Relaxed structures from a DFT study of Ru on B's site in BN (F-43m)

They can include metastable forms and reference structures, such as a clean host or a free molecule. Learned potentials proposed many of the starting structures, and made any amorphous part.

A periodic cell (B63N64Ru, charge -1, atomic moments summing to 1.6 μB), relaxed in r2SCAN:
128
Lattice="-7.2194 0 7.2194 0 7.2194 7.2194 -7.2194 7.2194 0" pbc="T T T"
N -2.705 2.707 2.707
N -4.512 4.514 2.707
N -6.318 6.318 2.716
N -8.12 8.12 2.716
B -3.609 3.61 3.612
B -5.417 5.415 3.614
B -7.22 7.219 3.608
B -3.615 7.221 3.607
B -9.023 9.02 3.614
B -5.413 9.026 3.612
B -7.217 10.824 3.606
N -4.512 2.707 4.513
N -6.316 4.513 4.513
N -2.703 4.516 4.515
N -8.123 6.315 4.512
N -4.511 6.317 4.514
N -9.926 8.122 4.513
N -6.315 8.123 4.512
N -8.122 9.927 4.514
B -5.417 3.612 5.419
B -7.22 5.413 5.414
B -3.605 5.419 5.421
B -9.025 7.218 5.414
B -5.413 7.221 5.415
B -10.828 9.02 5.419
B -7.218 9.025 5.415
B -9.02 10.832 5.421
N -6.319 2.714 6.316
N -8.124 4.513 6.314
N -4.511 4.515 6.316
N -9.926 6.314 6.314
N -6.317 6.318 6.316
N -2.703 6.328 6.323
N -11.727 8.118 6.317
N -8.12 8.121 6.316
N -4.513 8.124 6.315
N -9.924 9.926 6.316
N -6.314 9.924 6.314
N -8.111 11.733 6.323
B -7.221 3.608 7.22
B -9.026 5.413 7.221
B -5.413 5.415 7.221
B -10.832 7.218 7.22
B -7.219 7.219 7.221
B -3.606 7.225 7.224
Ru -0.032 7.189 7.183
B -12.614 9.045 7.24
B -9.024 9.025 7.221
B -5.413 9.025 7.221
B -10.831 10.826 7.225
B -7.214 10.831 7.224
B -9.057 12.599 7.269
N -8.122 2.716 8.12
N -9.927 4.512 8.122
N -6.315 4.514 8.123
N -11.725 6.317 8.119
N -8.121 6.317 8.121
N -4.513 6.316 8.122
N -9.925 8.123 8.123
N -6.317 8.121 8.121
N -2.714 8.121 8.118
N -11.709 9.949 8.123
N -8.122 9.925 8.122
N -4.512 9.925 8.123
N -9.96 11.697 8.127
N -6.317 11.722 8.119
N -13.392 8.271 8.273
N -8.309 13.344 8.341
B -9.023 3.611 9.022
B -10.828 5.416 9.021
B -7.219 5.414 9.027
B -12.611 7.235 9.05
B -9.025 7.22 9.027
B -5.413 7.22 9.027
B -10.827 9.026 9.028
B -7.218 9.025 9.027
B -3.61 9.02 9.022
B -12.632 10.831 9.029
B -9.029 10.818 9.035
B -5.417 10.827 9.022
B -10.839 12.629 9.035
B -14.424 9.049 9.05
B -7.245 12.602 9.061
B -9.052 14.412 9.059
N -8.123 4.513 9.927
N -9.926 6.316 9.926
N -6.314 6.315 9.925
N -11.711 8.119 9.947
N -8.123 8.124 9.925
N -4.512 8.123 9.925
N -13.539 9.948 9.947
N -9.931 9.923 9.923
N -6.315 9.925 9.925
N -11.734 11.727 9.923
N -8.123 11.694 9.96
N -9.962 13.534 9.959
B -9.021 5.418 10.832
B -7.215 7.224 10.834
B -9.03 9.033 10.821
B -5.418 9.02 10.83
B -10.831 10.826 10.828
B -7.225 10.83 10.828
B -12.625 12.627 10.821
B -9.031 12.626 10.836
B -10.828 14.431 10.828
N -8.115 6.324 11.731
N -9.963 8.126 11.695
N -6.318 8.121 11.723
N -11.735 9.923 11.726
N -8.125 9.964 11.69
N -13.533 11.693 11.694
N -9.928 11.729 11.728
N -11.694 13.532 11.691
B -9.063 7.268 12.593
B -10.839 9.034 12.629
B -7.248 9.063 12.6
B -12.625 10.819 12.628
B -9.033 10.835 12.627
B -14.391 12.592 12.593
B -10.823 12.625 12.627
B -12.598 14.408 12.601
N -8.316 8.345 13.336
N -13.317 13.335 13.334
N -9.965 9.962 13.534
N -11.696 11.692 13.534
B -9.054 9.061 14.407
B -10.83 10.828 14.432
B -12.599 12.601 14.406

A periodic cell (B63N64Ru, charge +1), relaxed in r2SCAN:
128
Lattice="-7.2194 0 7.2194 0 7.2194 7.2194 -7.2194 7.2194 0" pbc="T T T"
Ru -7.221 7.216 0.02
B -3.617 1.808 1.808
B -5.413 3.605 1.808
B -1.811 3.614 1.808
B -3.608 5.411 1.808
N -2.71 2.707 2.705
N -4.515 4.512 2.706
N -6.323 6.319 2.707
N -8.121 8.12 2.706
B -3.613 0.003 3.611
B -5.414 1.808 3.604
B -1.811 1.808 3.614
B -7.219 3.608 3.611
B -3.612 3.609 3.61
B -0.006 3.61 3.611
B -9.031 5.41 3.623
B -5.413 5.411 3.615
B -1.811 5.411 3.605
B -7.222 7.22 3.616
B -3.611 7.216 3.611
B -5.413 9.028 3.624
N -4.515 2.707 4.51
N -6.318 4.512 4.511
N -2.71 4.512 4.511
N -8.125 6.316 4.512
N -4.515 6.316 4.511
N -9.929 8.123 4.511
N -6.319 8.122 4.512
N -8.126 9.926 4.511
B -3.608 1.808 5.411
B -9.03 3.621 5.412
B -5.413 3.615 5.411
B -1.811 3.605 5.411
B -10.819 5.41 5.412
B -7.22 5.415 5.416
B -3.617 5.411 5.411
B -9.026 7.221 5.416
B -5.419 7.218 5.416
B -7.224 9.022 5.417
B -3.623 9.028 5.412
B -5.413 10.817 5.412
N -6.322 2.709 6.317
N -8.125 4.513 6.315
N -4.516 4.513 6.314
N -9.928 6.317 6.316
N -6.32 6.317 6.316
N -2.712 6.319 6.317
N -11.733 8.119 6.317
N -8.125 8.121 6.316
N -4.515 8.122 6.315
N -9.929 9.926 6.314
N -6.319 9.925 6.315
N -8.122 11.73 6.316
B -5.367 1.856 7.224
B -7.222 3.616 7.219
B -3.612 3.61 7.215
B -9.025 5.416 7.221
B -5.419 5.416 7.218
B -1.858 5.364 7.224
B -10.825 7.22 7.219
B -7.222 7.22 7.22
B -3.619 7.219 7.219
B -9.025 9.023 7.218
B -5.419 9.022 7.221
B -7.223 10.822 7.219
B -3.612 10.829 7.221
N -8.122 2.708 8.118
N -9.929 4.513 8.121
N -6.319 4.513 8.121
N -11.733 6.319 8.117
N -8.125 6.318 8.12
N -4.515 6.316 8.121
N -9.928 8.122 8.12
N -6.319 8.121 8.12
N -2.712 8.12 8.117
N -8.125 9.926 8.121
N -4.515 9.926 8.121
N -11.708 9.952 8.127
N -9.955 11.705 8.126
N -6.322 11.729 8.117
N -13.376 8.283 8.28
N -8.287 13.374 8.28
B -5.414 3.623 9.029
B -7.224 5.416 9.023
B -3.626 5.41 9.03
B -9.025 7.218 9.023
B -5.418 7.22 9.023
B -10.817 9.028 9.03
B -7.22 9.023 9.023
B -9.03 10.816 9.029
B -12.584 7.228 9.076
B -14.431 9.077 9.074
B -7.231 12.58 9.076
B -9.08 14.431 9.075
N -8.125 4.512 9.924
N -9.929 6.315 9.924
N -6.319 6.316 9.924
N -8.125 8.123 9.924
N -4.515 8.123 9.925
N -9.928 9.926 9.927
N -6.318 9.926 9.925
N -11.734 11.731 9.927
N -11.707 8.126 9.952
N -13.535 9.953 9.952
N -8.128 11.704 9.952
N -9.956 13.532 9.952
B -5.414 5.411 10.817
B -7.222 7.219 10.822
B -9.03 9.027 10.818
B -10.831 10.829 10.83
N -8.122 6.318 11.727
N -9.953 8.125 11.707
N -6.321 8.121 11.727
N -11.733 9.927 11.731
N -8.128 9.95 11.707
N -13.535 11.707 11.706
N -9.929 11.731 11.732
N -11.71 13.532 11.706
B -9.073 7.228 12.585
B -7.231 9.072 12.584
B -14.43 12.587 12.584
B -12.589 14.43 12.584
N -8.274 8.272 13.382
N -13.385 13.384 13.38
N -9.953 9.951 13.533
N -11.709 11.707 13.533
B -9.077 9.074 14.425
B -12.585 12.582 14.425

A periodic cell (B63N64Ru, charge +3), relaxed in r2SCAN:
128
Lattice="-7.2194 0 7.2194 0 7.2194 7.2194 -7.2194 7.2194 0" pbc="T T T"
Ru -7.226 7.216 0.02
B -1.813 3.615 1.806
B -3.604 5.408 1.805
N -2.71 2.708 2.712
N -4.513 4.512 2.711
N -6.319 6.318 2.707
N -8.123 8.12 2.708
B -3.614 0.005 3.607
B -5.412 1.81 3.602
B -1.812 1.811 3.612
B -7.216 3.61 3.606
B -3.613 3.609 3.608
B -0.009 3.61 3.605
B -9.032 5.41 3.623
B -5.411 5.409 3.612
B -1.813 5.408 3.601
B -7.221 7.219 3.616
B -3.611 7.213 3.606
B -5.413 9.027 3.621
N -4.513 2.708 4.514
N -6.319 4.512 4.515
N -2.71 4.511 4.514
N -8.124 6.317 4.513
N -4.516 6.315 4.515
N -9.928 8.124 4.514
N -6.319 8.121 4.514
N -8.124 9.926 4.516
B -5.361 0.003 5.358
B -3.603 1.811 5.406
B -7.219 1.861 5.358
B -9.031 3.624 5.408
B -5.411 3.618 5.407
B -1.812 3.603 5.407
B -10.816 5.41 5.408
B -7.221 5.417 5.411
B -3.621 5.408 5.406
B -0.006 5.359 5.355
B -9.024 7.221 5.411
B -5.42 7.218 5.412
B -1.865 7.217 5.355
B -7.223 9.021 5.412
B -3.628 9.028 5.408
B -5.413 10.813 5.408
N -6.32 2.708 6.318
N -8.124 4.513 6.32
N -4.516 4.512 6.316
N -9.927 6.317 6.32
N -6.321 6.317 6.32
N -2.713 6.317 6.318
N -11.73 8.122 6.318
N -8.124 8.121 6.32
N -4.516 8.122 6.32
N -9.927 9.926 6.316
N -6.319 9.925 6.32
N -8.121 11.731 6.32
B -5.358 1.861 7.214
B -7.22 3.62 7.215
B -3.612 3.609 7.212
B -9.024 5.416 7.216
B -5.419 5.416 7.212
B -1.868 5.353 7.218
B -10.82 7.221 7.215
B -7.222 7.219 7.214
B -3.623 7.218 7.215
B -9.025 9.023 7.213
B -5.42 9.021 7.217
B -7.222 10.818 7.216
B -3.614 10.829 7.218
N -8.124 2.709 8.121
N -9.928 4.511 8.126
N -6.319 4.513 8.124
N -11.73 6.316 8.123
N -8.125 6.316 8.125
N -4.516 6.317 8.124
N -9.927 8.121 8.125
N -6.32 8.122 8.125
N -2.713 8.123 8.124
N -11.71 9.949 8.127
N -8.124 9.925 8.125
N -4.514 9.927 8.126
N -9.956 11.704 8.127
N -6.319 11.731 8.123
N -13.385 8.27 8.264
N -8.287 13.377 8.273
B -5.412 3.624 9.024
B -7.223 5.417 9.018
B -3.629 5.409 9.026
B -9.024 7.218 9.019
B -5.419 7.221 9.018
B -10.816 9.029 9.025
B -7.22 9.023 9.019
B -3.621 9.03 9.027
B -9.032 10.813 9.025
B -5.412 10.822 9.026
B -7.221 1.865 9.078
B -12.574 7.219 9.077
B -1.87 7.22 9.083
B -7.22 12.573 9.082
N -8.126 4.513 9.929
N -9.929 6.314 9.93
N -6.318 6.317 9.928
N -8.124 8.122 9.929
N -4.514 8.124 9.93
N -9.929 9.926 9.929
N -6.317 9.928 9.929
N -11.734 11.731 9.928
N -11.707 8.126 9.953
N -13.533 9.951 9.951
N -8.13 11.706 9.953
N -9.956 13.532 9.954
B -5.413 5.411 10.811
B -7.221 7.22 10.818
B -9.03 9.028 10.811
B -10.832 10.829 10.826
N -8.123 6.318 11.731
N -9.952 8.127 11.713
N -6.319 8.122 11.731
N -11.734 9.926 11.732
N -8.13 9.948 11.714
N -13.532 11.712 11.715
N -9.929 11.731 11.734
N -11.712 13.531 11.714
N -8.272 8.267 13.392
N -13.393 13.398 13.398
N -9.954 9.95 13.535
N -11.71 11.708 13.533
B -9.088 9.085 14.433
B -12.575 12.575 14.432

A periodic cell (B63N64Ru, charge -3, atomic moments summing to 1.6 μB), relaxed in r2SCAN:
128
Lattice="-7.2194 0 7.2194 0 7.2194 7.2194 -7.2194 7.2194 0" pbc="T T T"
N -2.707 2.705 2.706
N -4.514 4.512 2.706
N -6.321 6.32 2.717
N -8.118 8.117 2.718
B -3.61 3.609 3.611
B -5.424 5.423 3.609
B -7.22 7.218 3.606
B -9.016 9.014 3.609
N -4.514 2.705 4.513
N -6.318 4.514 4.511
N -2.707 4.512 4.513
N -8.124 6.314 4.514
N -4.515 6.316 4.512
N -9.925 8.12 4.512
N -6.316 8.123 4.514
N -8.122 9.923 4.511
B -5.423 3.608 5.422
B -7.223 5.411 5.412
B -3.609 5.422 5.422
B -9.028 7.215 5.412
B -5.412 7.222 5.412
B -10.831 9.015 5.422
B -7.217 9.026 5.412
B -9.017 10.828 5.422
N -6.321 2.723 6.318
N -8.125 4.514 6.314
N -4.514 4.513 6.316
N -9.924 6.313 6.314
N -6.318 6.316 6.317
N -2.723 6.32 6.318
N -11.717 8.116 6.318
N -8.122 8.12 6.317
N -4.516 8.124 6.314
N -9.926 9.924 6.316
N -6.314 9.922 6.314
N -8.119 11.714 6.318
B -7.223 3.606 7.224
B -9.028 5.41 7.22
B -5.412 5.41 7.224
B -10.833 7.215 7.224
B -7.22 7.218 7.222
B -3.607 7.222 7.224
B -9.028 9.026 7.224
B -5.411 9.026 7.22
B -10.83 10.828 7.231
B -7.217 10.831 7.223
B -12.626 9.034 7.254
B -9.033 12.623 7.254
N -8.12 2.725 8.121
N -9.925 4.514 8.123
N -6.315 4.514 8.124
N -11.715 6.318 8.121
N -8.121 6.317 8.121
N -4.515 6.314 8.124
N -9.924 8.123 8.124
N -6.319 8.12 8.121
N -2.725 8.119 8.121
N -8.125 9.923 8.124
N -4.515 9.923 8.123
N -11.699 9.958 8.12
N -9.96 11.698 8.12
N -6.32 11.711 8.121
N -13.346 8.317 8.312
N -8.314 13.339 8.312
B -9.016 3.611 9.019
B -10.828 5.422 9.019
B -7.218 5.41 9.029
B -12.639 7.245 9.018
B -9.028 7.22 9.029
B -5.411 7.216 9.029
B -14.413 9.021 9.019
B -10.831 9.029 9.032
B -7.222 9.026 9.029
B -3.612 9.014 9.019
B -12.628 10.827 9.033
B -9.031 10.83 9.033
B -5.423 10.826 9.019
B -10.828 12.627 9.032
B -7.246 12.635 9.019
B -9.02 14.411 9.018
N -8.122 4.514 9.927
N -9.925 6.316 9.927
N -6.315 6.314 9.924
N -8.124 8.123 9.924
N -4.515 8.12 9.927
N -9.928 9.927 9.925
N -6.318 9.923 9.927
N -11.731 11.729 9.925
N -11.702 8.12 9.957
N -13.538 9.957 9.958
N -8.122 11.699 9.958
N -9.958 13.536 9.957
B -9.016 5.422 10.835
B -10.833 7.232 10.828
B -7.22 7.218 10.838
B -12.628 9.03 10.829
B -9.033 9.032 10.829
B -5.423 9.015 10.835
B -14.425 10.824 10.828
B -10.83 10.828 10.831
B -7.234 10.832 10.828
B -12.626 12.624 10.829
B -9.031 12.626 10.829
B -10.826 14.424 10.828
N -8.119 6.319 11.722
N -9.964 8.123 11.692
N -6.321 8.118 11.722
N -11.732 9.926 11.728
N -8.124 9.964 11.691
N -13.535 11.692 11.691
N -9.927 11.73 11.728
N -11.695 13.533 11.692
B -9.042 7.258 12.626
B -10.83 9.036 12.63
B -7.259 9.044 12.625
B -12.622 10.828 12.63
B -9.037 10.828 12.63
B -14.4 12.612 12.625
B -10.829 12.62 12.63
B -12.617 14.398 12.626
N -8.357 8.362 13.327
N -13.303 13.295 13.327
N -9.97 9.969 13.539
N -11.689 11.688 13.539
Ru -7.22 7.219 14.357
B -9.026 9.027 14.426
B -10.83 10.828 14.426
B -12.633 12.629 14.426

A periodic cell (B63N64Ru, charge -2, atomic moments summing to 2.3 μB), relaxed in r2SCAN:
128
Lattice="-7.2194 0 7.2194 0 7.2194 7.2194 -7.2194 7.2194 0" pbc="T T T"
N -2.707 2.705 2.704
N -4.514 4.512 2.704
N -6.321 6.319 2.715
N -8.119 8.118 2.715
B -3.61 3.609 3.61
B -5.421 5.419 3.608
B -7.22 7.218 3.606
B -9.019 9.018 3.608
N -4.514 2.705 4.511
N -6.316 4.512 4.511
N -2.707 4.512 4.511
N -8.124 6.314 4.513
N -4.513 6.315 4.511
N -9.926 8.122 4.511
N -6.316 8.123 4.513
N -8.123 9.925 4.511
B -5.421 3.607 5.421
B -7.221 5.411 5.412
B -3.608 5.419 5.421
B -9.027 7.217 5.412
B -5.413 7.219 5.412
B -10.831 9.018 5.421
B -7.219 9.026 5.412
B -9.019 10.83 5.421
N -6.321 2.716 6.318
N -8.124 4.514 6.313
N -4.513 4.512 6.314
N -9.925 6.314 6.313
N -6.318 6.316 6.316
N -2.718 6.319 6.318
N -11.722 8.118 6.319
N -8.122 8.12 6.316
N -4.515 8.123 6.313
N -9.926 9.925 6.314
N -6.315 9.923 6.313
N -8.119 11.721 6.318
B -7.22 3.604 7.22
B -9.027 5.411 7.219
B -5.412 5.411 7.221
B -10.834 7.219 7.22
B -7.22 7.218 7.22
B -3.606 7.218 7.22
B -9.027 9.026 7.221
B -5.413 9.025 7.218
B -10.83 10.828 7.228
B -7.22 10.833 7.22
B -12.616 9.042 7.254
B -9.043 12.615 7.254
N -8.119 2.715 8.117
N -9.927 4.511 8.121
N -6.316 4.514 8.122
N -11.723 6.319 8.116
N -8.122 6.316 8.119
N -4.515 6.314 8.122
N -9.925 8.123 8.122
N -6.318 8.12 8.119
N -2.716 8.118 8.116
N -8.124 9.923 8.122
N -4.513 9.925 8.12
N -11.697 9.96 8.122
N -9.962 11.696 8.121
N -6.321 11.722 8.116
N -13.335 8.323 8.327
N -8.323 13.334 8.326
B -9.019 3.607 9.018
B -10.831 5.42 9.018
B -7.219 5.411 9.027
B -9.027 7.22 9.027
B -5.412 7.217 9.027
B -12.616 7.253 9.046
B -14.404 9.042 9.045
B -10.826 9.03 9.032
B -7.221 9.026 9.027
B -3.609 9.017 9.018
B -12.627 10.832 9.032
B -9.032 10.825 9.032
B -5.421 10.829 9.018
B -10.833 12.626 9.032
B -7.255 12.614 9.045
B -9.043 14.403 9.045
N -8.123 4.511 9.924
N -9.927 6.315 9.924
N -6.315 6.314 9.922
N -8.124 8.123 9.922
N -4.513 8.122 9.924
N -9.928 9.927 9.926
N -6.316 9.925 9.924
N -11.731 11.73 9.926
N -11.697 8.122 9.96
N -13.536 9.961 9.96
N -8.123 11.695 9.961
N -9.962 13.535 9.96
B -9.019 5.419 10.83
B -10.83 7.228 10.829
B -7.22 7.218 10.833
B -12.627 9.03 10.833
B -9.032 9.03 10.826
B -5.421 9.017 10.83
B -14.429 10.827 10.829
B -10.829 10.828 10.83
B -7.23 10.828 10.83
B -12.627 12.626 10.826
B -9.032 12.626 10.833
B -10.829 14.428 10.829
N -8.119 6.319 11.719
N -9.963 8.121 11.694
N -6.321 8.118 11.719
N -11.731 9.926 11.73
N -8.123 9.961 11.694
N -13.536 11.695 11.694
N -9.928 11.73 11.73
N -11.697 13.535 11.695
B -9.046 7.254 12.615
B -10.833 9.031 12.627
B -7.256 9.044 12.615
B -12.627 10.825 12.627
B -9.032 10.832 12.627
B -14.403 12.612 12.615
B -10.826 12.626 12.627
B -12.614 14.402 12.615
N -8.329 8.328 13.331
N -13.331 13.328 13.331
N -9.963 9.962 13.534
N -11.696 11.694 13.534
Ru -7.221 7.218 14.428
B -9.045 9.044 14.402
B -10.83 10.828 14.427
B -12.614 12.612 14.402

A periodic cell (B63N64Ru, atomic moments summing to 0.8 μB), relaxed in r2SCAN:
128
Lattice="-7.2194 0 7.2194 0 7.2194 7.2194 -7.2194 7.2194 0" pbc="T T T"
B -3.609 3.609 0.001
B -3.614 1.806 1.812
B -5.413 3.602 1.812
B -1.806 3.616 1.811
B -3.603 5.414 1.812
N -2.707 2.707 2.712
N -4.511 4.511 2.711
N -6.318 6.318 2.707
N -8.118 8.119 2.704
B -5.415 1.803 3.619
B -7.223 3.616 3.607
B -3.61 3.61 3.615
B -9.025 5.412 3.615
B -5.414 5.415 3.613
B -1.803 5.415 3.619
B -10.822 7.217 3.606
B -7.219 7.219 3.61
B -3.615 7.223 3.606
B -9.022 9.021 3.612
B -5.412 9.026 3.616
B -7.215 10.822 3.606
N -4.512 2.705 4.518
N -6.316 4.514 4.512
N -2.705 4.512 4.517
N -8.121 6.317 4.512
N -4.513 6.318 4.512
N -9.925 8.122 4.512
N -6.317 8.121 4.512
N -8.122 9.924 4.512
B -9.035 3.626 5.412
B -5.415 3.613 5.417
B -10.814 5.402 5.412
B -7.219 5.416 5.416
B -3.613 5.415 5.415
B -9.022 7.219 5.416
B -5.415 7.22 5.417
B -10.826 9.021 5.418
B -7.218 9.023 5.416
B -3.626 9.036 5.411
B -9.021 10.825 5.417
B -5.403 10.814 5.412
N -6.323 2.711 6.32
N -8.123 4.516 6.317
N -4.512 4.513 6.317
N -9.923 6.315 6.316
N -6.317 6.317 6.318
N -2.71 6.323 6.319
N -11.729 8.113 6.32
N -8.12 8.121 6.318
N -4.514 8.123 6.317
N -9.925 9.925 6.316
N -6.314 9.924 6.316
N -8.113 11.728 6.32
B -7.224 3.613 7.224
B -9.024 5.415 7.224
B -5.415 5.415 7.222
B -10.824 7.214 7.225
B -7.219 7.22 7.223
B -3.612 7.223 7.225
B -9.022 9.023 7.222
B -5.414 9.023 7.223
B -12.597 9.06 7.242
B -10.828 10.828 7.221
B -7.214 10.825 7.225
B -9.058 12.597 7.242
N -8.125 2.717 8.124
N -9.925 4.514 8.127
N -6.318 4.514 8.123
N -11.722 6.313 8.123
N -8.12 6.317 8.124
N -4.514 6.317 8.123
N -9.923 8.12 8.123
N -6.316 8.121 8.125
N -2.715 8.125 8.123
N -11.707 9.95 8.124
N -8.12 9.924 8.124
N -4.513 9.924 8.127
N -9.95 11.707 8.123
N -6.312 11.72 8.124
N -13.392 8.264 8.267
N -8.262 13.39 8.267
B -5.412 3.618 9.027
B -7.22 5.416 9.029
B -3.618 5.411 9.028
B -9.022 7.218 9.029
B -5.415 7.219 9.029
B -10.819 9.026 9.028
B -7.218 9.022 9.03
B -9.027 10.821 9.028
B -12.6 7.232 9.056
B -14.422 9.057 9.056
B -7.232 12.6 9.056
B -9.055 14.423 9.056
N -8.122 4.515 9.932
N -9.923 6.317 9.932
N -6.317 6.316 9.931
N -11.71 8.124 9.945
N -8.121 8.121 9.931
N -4.515 8.122 9.931
N -13.533 9.948 9.945
N -9.928 9.928 9.922
N -6.316 9.922 9.932
N -11.73 11.73 9.922
N -8.123 11.71 9.945
N -9.948 13.533 9.945
B -7.218 7.218 10.841
B -9.033 9.033 10.815
B -10.828 10.83 10.827
B -12.625 12.625 10.818
N -8.114 6.323 11.748
N -9.964 8.132 11.695
N -6.324 8.115 11.749
N -11.733 9.926 11.724
N -8.132 9.964 11.694
N -13.527 11.693 11.695
N -9.925 11.733 11.725
N -11.693 13.527 11.696
B -9.086 7.26 12.595
B -7.26 9.089 12.595
B -14.396 12.571 12.597
B -12.573 14.396 12.596
N -8.351 8.354 13.362
N -13.313 13.31 13.371
N -9.969 9.969 13.534
N -11.689 11.689 13.536
Ru -7.219 7.218 14.335
B -9.083 9.086 14.427
B -12.575 12.574 14.427

A periodic cell (B63N64Ru, charge +2, atomic moments summing to 0.9 μB), relaxed in r2SCAN:
128
Lattice="-7.2194 0 7.2194 0 7.2194 7.2194 -7.2194 7.2194 0" pbc="T T T"
B -3.612 3.608 0.004
B -5.353 5.351 0.002
Ru -7.225 7.214 0.032
B -1.812 3.614 1.81
B -3.599 5.403 1.811
B -0.005 1.86 1.859
B -5.342 7.208 1.87
N -2.709 2.705 2.704
N -4.514 4.509 2.704
N -6.322 6.316 2.703
N -8.121 8.117 2.702
B -3.615 0.006 3.61
B -1.812 1.811 3.616
B -3.612 3.607 3.607
B -0.006 3.608 3.609
B -9.031 5.41 3.622
B -5.41 5.404 3.616
B -1.812 5.403 3.599
B -7.221 7.218 3.621
B -3.608 7.207 3.609
B -5.409 9.023 3.624
N -4.514 2.706 4.507
N -6.32 4.509 4.508
N -2.71 4.508 4.506
N -8.125 6.314 4.507
N -4.516 6.312 4.507
N -9.926 8.122 4.506
N -6.318 8.12 4.508
N -8.122 9.925 4.507
B -5.356 0.007 5.349
B -1.868 7.205 5.348
B -3.6 1.811 5.403
B -9.03 3.619 5.411
B -5.41 3.616 5.405
B -1.811 3.599 5.404
B -10.814 5.408 5.409
B -7.22 5.415 5.415
B -3.623 5.403 5.403
B -0.008 5.361 5.359
B -9.022 7.22 5.414
B -5.42 7.214 5.415
B -7.222 9.019 5.415
B -3.627 9.023 5.41
B -5.411 10.813 5.411
N -6.321 2.705 6.314
N -8.124 4.508 6.312
N -4.515 4.509 6.311
N -9.925 6.314 6.311
N -6.319 6.313 6.312
N -2.717 6.313 6.312
N -11.726 8.12 6.311
N -8.123 8.119 6.313
N -4.517 8.12 6.312
N -9.926 9.925 6.309
N -6.318 9.925 6.312
N -8.121 11.728 6.314
B -5.351 1.865 7.205
B -7.221 3.619 7.217
B -3.612 3.606 7.207
B -9.022 5.414 7.219
B -5.42 5.414 7.215
B -1.87 5.35 7.205
B -10.813 7.218 7.216
B -7.221 7.216 7.217
B -3.629 7.217 7.217
B -9.022 9.02 7.214
B -5.421 9.019 7.22
B -1.871 9.084 7.221
B -7.222 10.814 7.217
N -8.12 2.702 8.116
N -9.926 4.508 8.119
N -6.318 4.508 8.119
N -11.725 6.313 8.117
N -8.122 6.313 8.117
N -4.516 6.313 8.119
N -9.924 8.12 8.118
N -6.319 8.119 8.118
N -2.716 8.12 8.118
N -11.707 9.946 8.125
N -8.124 9.924 8.119
N -4.516 9.926 8.118
N -9.954 11.705 8.122
N -6.322 11.73 8.116
N -13.357 8.262 8.266
N -8.3 13.396 8.259
B -5.411 3.623 9.026
B -7.222 5.414 9.019
B -3.63 5.408 9.027
B -9.021 7.214 9.019
B -5.42 7.219 9.02
B -10.809 9.024 9.027
B -7.219 9.019 9.019
B -3.623 9.031 9.029
B -9.03 10.812 9.025
B -5.411 10.819 9.029
B -1.879 7.224 9.088
B -7.218 12.577 9.075
N -8.122 4.508 9.922
N -9.925 6.311 9.922
N -6.317 6.313 9.923
N -11.703 8.123 9.949
N -8.123 8.119 9.922
N -4.515 8.122 9.922
N -13.531 9.943 9.943
N -9.925 9.925 9.925
N -6.319 9.925 9.923
N -11.734 11.728 9.925
N -8.127 11.711 9.941
N -9.959 13.53 9.95
B -5.411 5.41 10.813
B -7.22 7.217 10.813
B -9.029 9.022 10.813
B -5.41 9.029 10.818
B -10.83 10.826 10.828
B -7.216 10.825 10.828
N -8.121 6.313 11.723
N -9.951 8.122 11.706
N -6.32 8.121 11.725
N -11.732 9.925 11.729
N -8.127 9.938 11.713
N -13.532 11.715 11.713
N -9.926 11.728 11.728
N -11.711 13.53 11.708
B -7.215 9.072 12.579
N -8.282 8.243 13.392
N -13.383 13.411 13.395
N -9.952 9.944 13.53
N -11.71 11.71 13.53
